Ba4Li3AgAs4 (Imm2)

This crystal was derived from BaAgP (P63/mmc) by replacing 75% of the Ag by Li in an ordered pattern, then replacing P by As.

Method
Structure relaxed by r2SCAN in our DFT code. Also run on that structure: the hybrid HSE06 (our DFT code) and the hybrid HISS+SOC (our DFT code). Relaxed separately: PBEsol (our DFT code).

Computing times, on virtual CPUs of a shared AMD EPYC server
Method | k-points | One run
r2SCAN (our DFT code) | 6×6×6 | 3.7 min on 1 CPU
PBEsol (our DFT code) | 6×6×6 | 2.2 min on 1 CPU
r2SCAN+rVV10 (our DFT code) | 6×6×6 | 92 s on 1 CPU
TASK (VASP) | 6×6×6 | not given
HSE06 (our DFT code) | 3×3×3 | 74 s on 2 CPUs
HISS+SOC (our DFT code) | 3×3×3 | 4.4 min on 6 CPUs
One run is the wall time to compute the 12-atom cell from scratch, at fixed geometry with those k-points, plus any analysis of its bands, orbitals and charges, which differs between methods.

HISS is a doubly range-separated hybrid on PBE, with exact exchange only at middle range.

Structure
The crystal is orthorhombic (Imm2). Its primitive cell in extended XYZ format, in Å:
12
Lattice="-4.6248 0 0 0 8.0043 0 -2.3124 -4.0022 -8.8966" pbc="T T T"
As -2.312 6.624 -2.224
As -4.625 2.718 -2.224
As -4.625 -2.669 -6.641
As -2.312 1.333 -6.704
Li -2.312 -1.335 -6.636
Li -4.625 2.667 -6.709
Li -4.625 5.359 -2.224
Ag -2.312 1.321 -2.224
Ba -4.625 0.024 -0.016
Ba -4.625 -0.029 -8.873
Ba -2.312 3.973 -4.472
Ba -4.625 0.024 -4.432

Properties
Property | Method and value
Band gap (eV) | r2SCAN gives 1.02, HSE06 gives 1.31, PBEsol gives 0.65, HISS+SOC gives 1.44
Formation energy (eV/atom) | r2SCAN gives −1.130, PBEsol gives −0.956
Volume per atom (Å³) | r2SCAN gives 27.44, PBEsol gives 26.37
Bulk modulus (GPa) | PBEsol gives 42
Harmonic-mean hole mass (m_e) | r2SCAN gives 0.29, PBEsol gives 0.24
Shear modulus (GPa) | PBEsol gives 30
Debye temperature from elasticity (K) | PBEsol gives 267
Highest TO phonon at Γ (cm⁻¹) | r2SCAN gives 355, PBEsol gives 363

In r2SCAN the gap is indirect; the valence edge is mainly As p.

Stability
At 0 K, r2SCAN finds no imaginary vibration at the zone centre.